Relaxed structures: VPt

In VPt, every Pt atom was replaced by Pd or Au. Each began in the structure of VPt, and the atoms and the lattice relaxed within its symmetry.

VPd (Pmma), relaxed in LDA (GPAW):
{"group": "Pmma", "cell": {"a": 4.284, "b": 2.629, "c": 4.721}, "sites": [["Pd", "2f", 0.25, 0.5, 0.3255], ["V", "2e", 0.25, 0, 0.8319]]}

VPd (Pmma), relaxed in r2SCAN (GPAW):
{"group": "Pmma", "cell": {"a": 4.356, "b": 2.678, "c": 4.825}, "sites": [["Pd", "2f", 0.25, 0.5, 0.3258], ["V", "2e", 0.25, 0, 0.8328]]}

VPd (Pmma), relaxed in mBEEF (VASP):
{"group": "Pmma", "cell": {"a": 4.337, "b": 2.644, "c": 4.787}, "sites": [["Pd", "2f", 0.25, 0.5, 0.3263], ["V", "2e", 0.25, 0, 0.8331]]}

VPd (Pmma), relaxed in HSE06 (our DFT code):
{"group": "Pmma", "cell": {"a": 4.276, "b": 2.661, "c": 4.846}, "sites": [["Pd", "2f", 0.25, 0.5, 0.3265], ["V", "2e", 0.25, 0, 0.8393]]}

VAu (Pmma), relaxed in LDA (GPAW):
{"group": "Pmma", "cell": {"a": 4.413, "b": 2.698, "c": 4.9}, "sites": [["Au", "2f", 0.25, 0.5, 0.3301], ["V", "2e", 0.25, 0, 0.844]]}

VAu (Pmma), relaxed in r2SCAN (GPAW):
{"group": "Pmma", "cell": {"a": 4.473, "b": 2.751, "c": 4.998}, "sites": [["Au", "2f", 0.25, 0.5, 0.3311], ["V", "2e", 0.25, 0, 0.8459]]}

VAu (Pmma), relaxed in mBEEF (VASP):
{"group": "Pmma", "cell": {"a": 4.419, "b": 2.686, "c": 4.961}, "sites": [["Au", "2f", 0.25, 0.5, 0.3334], ["V", "2e", 0.25, 0, 0.8448]]}

VAu (Pmma), relaxed in HSE06 (our DFT code):
{"group": "Pmma", "cell": {"a": 4.417, "b": 2.687, "c": 5.071}, "sites": [["Au", "2f", 0.25, 0.5, 0.3348], ["V", "2e", 0.25, 0, 0.8546]]}

VAu (Pmma), held on the lattice of VPt, relaxed in PBEsol (our DFT code):
{"group": "Pmma", "cell": {"a": 4.353, "b": 2.669, "c": 4.744}, "sites": [["Au", "2f", 0.25, 0.5, 0.3306], ["V", "2e", 0.25, 0, 0.8408]]}

VAu (Pmma), held on the lattice of VPt, relaxed in LDA (GPAW):
{"group": "Pmma", "cell": {"a": 4.318, "b": 2.649, "c": 4.711}, "sites": [["Au", "2f", 0.25, 0.5, 0.3292], ["V", "2e", 0.25, 0, 0.841]]}

VAu (Pmma), held on the lattice of VPt, relaxed in r2SCAN (GPAW):
{"group": "Pmma", "cell": {"a": 4.395, "b": 2.687, "c": 4.795}, "sites": [["Au", "2f", 0.25, 0.5, 0.331], ["V", "2e", 0.25, 0, 0.8421]]}

VAu (Pmma), held on the lattice of VPt, relaxed in HSE06 (our DFT code):
{"group": "Pmma", "cell": {"a": 4.357, "b": 2.66, "c": 4.766}, "sites": [["Au", "2f", 0.25, 0.5, 0.3336], ["V", "2e", 0.25, 0, 0.8458]]}
